Relaxed structures: W2Se3Te

One point defect at a time was put into W2Se3Te: Te vacancy; H interstitial. The perfect cell has 24 atoms. Its lattice was held, and the atoms relaxed.

A neutral Te vacancy in W2Se3Te (P3m1), 24-atom cell, relaxed in rev-vdW-DF2 (VASP):
{"group": "P3m1", "cell": {"a": 6.719, "c": 13.351}, "sites": [["Se", "1a", 0, 0, 0.3939], ["Se", "1b", "1/3", "2/3", 0.6217], ["Se", "1b", "1/3", "2/3", 0.8715], ["Se", "3d", 0.3323, 0.1662, 0.8715], ["Se", "3d", 0.334, 0.167, 0.6218], ["Se", "3d", 0.5043, 0.0087, 0.3794], ["Te", "3d", 0.0008, 0.5004, 0.1183], ["W", "1a", 0, 0, 0.7462], ["W", "1b", "1/3", "2/3", 0.2601], ["W", "3d", 0.3057, 0.1529, 0.2596], ["W", "3d", 0.5, 0, 0.7469]]}

A neutral H interstitial in W2Se3Te (P3m1), 24-atom cell, relaxed in rev-vdW-DF2 (VASP):
{"group": "P3m1", "cell": {"a": 6.719, "c": 13.351}, "sites": [["H", "1b", "1/3", "2/3", 0.7452], ["Se", "1a", 0, 0, 0.6148], ["Se", "1a", 0, 0, 0.8762], ["Se", "1c", "2/3", "1/3", 0.3851], ["Se", "3d", 0.1666, 0.3333, 0.3847], ["Se", "3d", 0.501, 0.0021, 0.6201], ["Se", "3d", 0.501, 0.0021, 0.8708], ["Te", "1c", "2/3", "1/3", 0.1179], ["Te", "3d", 0.1668, 0.3335, 0.1181], ["W", "1a", 0, 0, 0.2608], ["W", "1c", "2/3", "1/3", 0.7455], ["W", "3d", 0.1596, 0.3192, 0.7455], ["W", "3d", 0.5003, 0.0006, 0.261]]}
